Relaxed structures: NbTi3Si2Ge2

A uniaxial stress strained NbTi3Si2Ge2 along [001]. Positive strain is tensile. Indices refer to the conventional cell of the ordered crystal (Pmmm). The atoms and the rest of the lattice relaxed, so that the only stress is the imposed one.

NbTi3Si2Ge2 (Pmmm), relaxed in PBE (Quantum ESPRESSO):
{"group": "Pmmm", "cell": {"a": 3.641, "b": 4.598, "c": 7.534}, "sites": [["Ge", "2t", 0.5, 0.5, 0.2509], ["Nb", "1b", 0.5, 0, 0], ["Si", "2q", 0, 0, 0.2546], ["Ti", "1d", 0.5, 0, 0.5], ["Ti", "1e", 0, 0.5, 0], ["Ti", "1g", 0, 0.5, 0.5]]}

NbTi3Si2Ge2 (Pmmm), -1.5% uniaxial strain along [001], relaxed in PBE (Quantum ESPRESSO):
{"group": "Pmmm", "cell": {"a": 3.67, "b": 4.619, "c": 7.421}, "sites": [["Ge", "2t", 0.5, 0.5, 0.2509], ["Nb", "1b", 0.5, 0, 0], ["Si", "2q", 0, 0, 0.255], ["Ti", "1d", 0.5, 0, 0.5], ["Ti", "1e", 0, 0.5, 0], ["Ti", "1g", 0, 0.5, 0.5]]}

NbTi3Si2Ge2 (Pmmm), -0.75% uniaxial strain along [001], relaxed in PBE (Quantum ESPRESSO):
{"group": "Pmmm", "cell": {"a": 3.655, "b": 4.608, "c": 7.477}, "sites": [["Ge", "2t", 0.5, 0.5, 0.2509], ["Nb", "1b", 0.5, 0, 0], ["Si", "2q", 0, 0, 0.2548], ["Ti", "1d", 0.5, 0, 0.5], ["Ti", "1e", 0, 0.5, 0], ["Ti", "1g", 0, 0.5, 0.5]]}

NbTi3Si2Ge2 (Pmmm), +0.75% uniaxial strain along [001], relaxed in PBE (Quantum ESPRESSO):
{"group": "Pmmm", "cell": {"a": 3.626, "b": 4.588, "c": 7.59}, "sites": [["Ge", "2t", 0.5, 0.5, 0.251], ["Nb", "1b", 0.5, 0, 0], ["Si", "2q", 0, 0, 0.2545], ["Ti", "1d", 0.5, 0, 0.5], ["Ti", "1e", 0, 0.5, 0], ["Ti", "1g", 0, 0.5, 0.5]]}

NbTi3Si2Ge2 (Pmmm), +1.5% uniaxial strain along [001], relaxed in PBE (Quantum ESPRESSO):
{"group": "Pmmm", "cell": {"a": 3.611, "b": 4.578, "c": 7.647}, "sites": [["Ge", "2t", 0.5, 0.5, 0.251], ["Nb", "1b", 0.5, 0, 0], ["Si", "2q", 0, 0, 0.2543], ["Ti", "1d", 0.5, 0, 0.5], ["Ti", "1e", 0, 0.5, 0], ["Ti", "1g", 0, 0.5, 0.5]]}

NbTi3Si2Ge2 (Pmmm), +1.5% uniaxial strain along [001], other dimensions held, relaxed in PBE (Quantum ESPRESSO):
{"group": "Pmmm", "cell": {"a": 3.641, "b": 4.598, "c": 7.647}, "sites": [["Ge", "2t", 0.5, 0.5, 0.2509], ["Nb", "1b", 0.5, 0, 0], ["Si", "2q", 0, 0, 0.2542], ["Ti", "1d", 0.5, 0, 0.5], ["Ti", "1e", 0, 0.5, 0], ["Ti", "1g", 0, 0.5, 0.5]]}
